Relaxed structures: CuBiTe2

In CuBiTe2, every Te atom was replaced by S or Se. Each began in the structure of CuBiTe2, and the atoms and the lattice relaxed within its symmetry.

CuBiTe2 (P3m1), unstable to distortion according to a learned potential, relaxed in PBEsol (VASP):
{"group": "P3m1", "cell": {"a": 4.31, "c": 7.848}, "sites": [["Bi", "1b", "1/3", "2/3", 0.5367], ["Cu", "1a", 0, 0, 0.9791], ["Te", "1a", 0, 0, 0.31], ["Te", "1b", "1/3", "2/3", 0.9262]]}

CuBiS2 (P3m1), unstable to distortion according to a learned potential, relaxed in PBEsol (VASP):
{"group": "P3m1", "cell": {"a": 3.818, "c": 7.131}, "sites": [["Bi", "1b", "1/3", "2/3", 0.5368], ["Cu", "1a", 0, 0, 0.986], ["S", "1a", 0, 0, 0.3046], ["S", "1b", "1/3", "2/3", 0.9247]]}
